Relaxed structures: Hf2IrAgSn2

In Hf2IrAgSn2, one Hf atom in 8 (4-fold site) was replaced by V or Nb. All runs used one cell of 24 atoms, in which the atoms and the lattice relaxed.

V substituting for Hf (4-fold site) in Hf2IrAgSn2 (R3m), 1 in 8, spin-polarized, relaxed in LDA (VASP):
{"group": "R3m", "cell": {"a": 8.879, "c": 21.677}, "sites": [["Ag", "3a", 0, 0, 0.3752], ["Ag", "9b", 0.0056, 0.5028, 0.3762], ["Hf", "3a", 0, 0, 0.2464], ["Hf", "9b", 0.0001, 0.5, 0.2468], ["Hf", "9b", 0.1671, 0.3342, 0.0868], ["Ir", "3a", 0, 0, 0.8703], ["Ir", "9b", 0, 0.5, 0.8731], ["Sn", "3a", 0, 0, 0.5023], ["Sn", "3a", 0, 0, 0.9978], ["Sn", "9b", 0.1667, 0.3334, 0.835], ["Sn", "9b", 0.1678, 0.3356, 0.3319], ["V", "3a", 0, 0, 0.7588]]}

Nb substituting for Hf (4-fold site) in Hf2IrAgSn2 (R3m), 1 in 8, spin-polarized, relaxed in LDA (VASP):
{"group": "R3m", "cell": {"a": 8.891, "c": 21.742}, "sites": [["Ag", "3a", 0, 0, 0.8752], ["Ag", "9b", 0.0004, 0.5002, 0.8756], ["Hf", "3a", 0, 0, 0.7469], ["Hf", "9b", 0.0001, 0.5001, 0.7465], ["Hf", "9b", 0.1678, 0.3356, 0.5876], ["Ir", "3a", 0, 0, 0.3711], ["Ir", "9b", 0.0002, 0.5001, 0.3734], ["Nb", "3a", 0, 0, 0.2556], ["Sn", "3a", 0, 0, 0.0024], ["Sn", "3a", 0, 0, 0.4976], ["Sn", "9b", 0.1672, 0.3344, 0.3353], ["Sn", "9b", 0.1676, 0.3353, 0.8319]]}
